Relaxed structures: W4MoS5Se5

One point defect at a time was put into W4MoS5Se5: Se-on-S antisite (site 4 of 5); S-on-Se antisite (site 4 of 5). The perfect cell has 30 atoms. Its lattice was held, and the atoms relaxed.

W4MoS5Se5 (Cm), relaxed in PBE+D3(BJ) (VASP):
{"group": "Cm", "cell": {"a": 12.59, "b": 3.221, "c": 14.449, "beta": 107.34}, "sites": [["Mo", "2a", 0.1025, 0.5, 0.1978], ["S", "2a", 0.0829, 0.5, 0.9162], ["S", "2a", 0.1557, 0, 0.5495], ["S", "2a", 0.1828, 0, 0.1144], ["S", "2a", 0.3921, 0, 0.5199], ["S", "2a", 0.4852, 0.5, 0.7179], ["Se", "2a", 0.048, 0.5, 0.3533], ["Se", "2a", 0.2383, 0.5, 0.7478], ["Se", "2a", 0.2988, 0.5, 0.3143], ["Se", "2a", 0.3382, 0, 0.9499], ["Se", "2a", 0.4409, 0.5, 0.1507], ["W", "2a", 0.0009, 0, 0.9988], ["W", "2a", 0.2093, 0, 0.4034], ["W", "2a", 0.3048, 0.5, 0.5988], ["W", "2a", 0.401, 0, 0.7988]]}

A neutral Se-on-S antisite (site 4 of 5) in W4MoS5Se5 (Cm), 30-atom cell, relaxed in PBE+D3(BJ) (VASP):
30
Lattice="0 -6.4415 0 6.2951 -1.6104 0.0303 1.9217 1.6104 13.8017" pbc="T T T"
S 1.789 -6.441 1.595
S 1.789 -3.221 1.598
Se 4.874 -4.832 2.105
Se 4.876 -1.61 2.1
Mo 0.408 -4.831 2.734
Mo 0.408 -1.61 2.733
Se 2.37 -4.832 4.345
Se 2.37 -1.609 4.341
Se 5.335 -6.442 4.899
Se 5.333 -3.221 4.896
W 0.852 -3.218 5.561
W 0.851 -0.002 5.563
S 2.652 -3.214 7.162
S 2.652 -0.007 7.162
S 5.846 -4.829 7.606
S 5.843 -1.613 7.609
W 1.215 -4.832 8.24
W 1.215 -1.61 8.262
Se 3.136 -4.831 9.887
S 2.975 -1.611 9.91
Se 6.035 -3.213 10.349
Se 6.067 -0.007 10.345
W 1.565 -3.205 11.036
W 1.574 -0.016 11.039
S 3.332 -3.215 12.672
S 3.336 -0.006 12.677
Se 6.394 -4.832 13.133
Se 6.396 -1.61 13.134
W 1.934 -4.831 13.789
W 1.931 -1.61 13.796

A neutral S-on-Se antisite (site 4 of 5) in W4MoS5Se5 (Cm), 30-atom cell, relaxed in PBE+D3(BJ) (VASP):
30
Lattice="0 -6.4415 0 6.2951 -1.6104 0.0303 1.9217 1.6104 13.8017" pbc="T T T"
S 1.785 -6.442 1.59
S 1.782 -3.22 1.585
Se 4.874 -4.831 2.095
Se 4.875 -1.611 2.097
Mo 0.407 -4.831 2.73
Mo 0.407 -1.611 2.732
Se 2.369 -4.831 4.347
Se 2.368 -1.61 4.349
Se 5.34 -6.441 4.904
Se 5.341 -3.221 4.906
W 0.857 -3.223 5.577
W 0.857 0.002 5.576
S 2.659 -3.222 7.183
S 2.658 0.001 7.182
S 5.853 -4.838 7.628
S 5.852 -1.603 7.628
W 1.228 -4.831 8.287
W 1.22 -1.61 8.27
S 3.009 -4.835 9.913
S 2.976 -1.607 9.917
S 6.198 -6.441 10.325
Se 6.03 -3.221 10.345
W 1.563 -3.235 11.011
W 1.561 0.015 11.013
S 3.325 -3.22 12.655
S 3.327 0 12.652
Se 6.391 -4.837 13.11
Se 6.39 -1.604 13.111
W 1.93 -4.832 13.782
W 1.924 -1.609 13.777
